Crystal record: Cd2Cu2PAs (P-6m2)

Cd2Cu2PAs was derived from Ca2Cu2PAs (P-6m2) by replacing Ca by Cd.

How was it computed?
The geometry is from r2SCAN (VASP, 520 eV cutoff) under symmetry constraints. Single-point runs followed with the hybrid HSE06 (VASP). Values from PBEsol (GPAW) follow a separate relaxation.

Computing times, on virtual CPUs of a shared Intel Xeon server
Method | k-points | One run
r2SCAN (VASP) | 12×12×5 | not given
PBEsol (GPAW) | 12×12×5 | 91 s on 2 CPUs
rSCAN (GPAW) | 12×12×5 | 2.6 min on 4 CPUs
HSE06 (VASP) | 10×10×4 | not given
One run is the wall time to compute the 6-atom cell from scratch, at fixed geometry with those k-points, plus any analysis of its bands, orbitals and charges, which differs between methods. HSE06 (VASP) takes its exact exchange from every second k-point along each axis.

A machine-learned potential finds that this structure, once disturbed, distorts and gains at least 70 meV per atom. The formation energy's elemental references include orthorhombic P. Optical values are for the mean permittivity over polarisations, from direct transitions, broadened by 0.1 eV or more, and lack excitons, local fields and phonons. They have a k-mesh of their own (20×20×8), which can leave them a few per cent off. Free electrons have Gaussian fillings of 0.2 eV here, and an assumed damping of 0.1 eV. In tests on known metals, the reflectance of orange or red light was typically 5 points off, but up to 30 in coloured ones such as copper and gold. In tests on known crystals, the index and extinction at 193 nm were typically 0.1 off, and at times 0.6. HSE06 tends to make a metal's bands too wide and its moments too large, so a GGA is often nearer to measurement. The density of states is a broadened average over interpolated bands, and can be 20% or more from the value at the Fermi level itself.

What does the calculation predict?
Property | r2SCAN | HSE06 | PBEsol
Formation energy (eV/atom) | 0.021 | n/a | 0.069
Volume per atom (Å³) | 17.82 | n/a | 17.29
Reflectance at 589 nm (%) | 46.2 | n/a | 57.4
Refractive index at 589 nm | 3.32 | n/a | 3.34
Extinction coefficient at 193 nm | 2.16 | n/a | 2.22
Density of states at E_F (states/eV per atom) | 0.27 | 0.20 | 0.26

It has no band gap in r2SCAN. It has none in HSE06 either.

What is known of its stability?
At 0 K, the machine-learned potential PET-MAD-S 1.6 finds it unstable, with imaginary vibration at the zone centre (down to 58i cm⁻¹). In r2SCAN it is unstable against its elements.

Where are the atoms?
The crystal is hexagonal (P-6m2). Its primitive cell in JSON:
{"lattice_angstrom": [[4.0139, 0.0, 0.0], [-2.0069, 3.4761, 0.0], [0.0, 0.0, 7.663]], "species": ["P", "Cd", "Cd", "Cu", "Cu", "As"], "fractional": [[0.6667, 0.3333, 0.0], [0.0, 0.0, 0.2437], [0.0, 0.0, 0.7563], [0.3333, 0.6667, 0.0], [0.6667, 0.3333, 0.5], [0.3333, 0.6667, 0.5]]}